Relaxed structures: Fe4N

In Fe4N, the spins of the Fe atoms were started parallel, alternating in sign from one plane of Fe to the next, or absent. The atoms, the lattice and the sizes of the moments relaxed in each state.

Fe4N (Pm-3m), spins ferromagnetic, relaxed in PBE (Quantum ESPRESSO):
{"group": "Pm-3m", "cell": {"a": 3.791}, "sites": [["Fe", "1a", 0, 0, 0], ["Fe", "3c", 0, 0.5, 0.5], ["N", "1b", 0.5, 0.5, 0.5]]}

Fe4N (started in Pm-3m), spins alternating (111) planes, relaxed in PBE (Quantum ESPRESSO):
{"group": "R-3m", "cell": {"a": 5.27, "c": 6.637}, "sites": [["Fe", "3a", 0, 0, 0], ["Fe", "9e", 0, 0.5, 0], ["N", "3b", 0, 0, 0.5]]}

Fe4N (Pm-3m), no spin, relaxed in PBE (Quantum ESPRESSO):
{"group": "Pm-3m", "cell": {"a": 3.664}, "sites": [["Fe", "1a", 0, 0, 0], ["Fe", "3c", 0, 0.5, 0.5], ["N", "1b", 0.5, 0.5, 0.5]]}
